Computed properties of SrAg2Se2 (R-3m)

This crystal was built from SrAg2Se2 (P-3m1; itself a constructed crystal) by relaxing it anew from a structure of space group R-3m.

How was it computed?
HSE06: hybrid DFT (VASP), gave the structure
r2SCAN: meta-GGA DFT (VASP), relaxed for itself
SevenNet-0: machine-learned potential, relaxed for itself

Computing times, on virtual CPUs of a shared Intel Xeon server
Method | k-points | One run
HSE06 (VASP) | 5×5×5 | not given
r2SCAN (VASP) | 6×6×6 | not given
rSCAN (GPAW) | 6×6×6 | 8.2 min on 2 CPUs
B3LYP (VASP) | 4×4×4 | not given
SevenNet-0 | n/a | under 1 s on 1 CPU
One run is the wall time to compute the 5-atom cell from scratch, at fixed geometry with those k-points, plus any analysis of its bands, orbitals and charges, which differs between methods. Semilocal runs correct the energies, forces and stresses of HSE06 (VASP) for a coarse k-mesh, and a single run's time leaves them out.

A machine-learned potential finds that this structure, once disturbed, distorts and gains at least 67 meV per atom.

Where are the atoms?
{"space_group": "R-3m (No. 166, hexagonal axes)", "abc_angstrom": [4.366, 4.366, 22.296], "angles": [90, 90, 120], "sites": [["Se", "6c", 0, 0, 0.4149], ["Sr", "3a", 0, 0, 0], ["Ag", "6c", 0, 0, 0.2098]]}

What does the calculation predict?
Band gap (eV): HSE06 gives 0.91, r2SCAN gives 0.35
Formation energy (eV/atom): HSE06 gives −0.945, r2SCAN gives −0.957, SevenNet-0 gives −0.808
Volume per atom (Å³): HSE06 gives 24.54, r2SCAN gives 24.09, SevenNet-0 gives 25.10
Harmonic-mean electron mass (m_e): r2SCAN gives 0.090

In HSE06 the valence edge is mainly Se p and Ag d; the conduction edge is mainly Ag s and Se s. The hybrid B3LYP in the program VASP disagrees on the band gap, giving 1.29 eV. All-electron PBEsol in the program FLEUR disagrees on the band gap, giving 0.00 eV.

What is known of its stability?
At 0 K, PBEsol in the program VASP finds it unstable against strain, though local-orbital BLYP in the program SIESTA finds no imaginary vibration at the zone centre. In HSE06 another structure, of space group P-3m1, lies 90 meV/atom lower.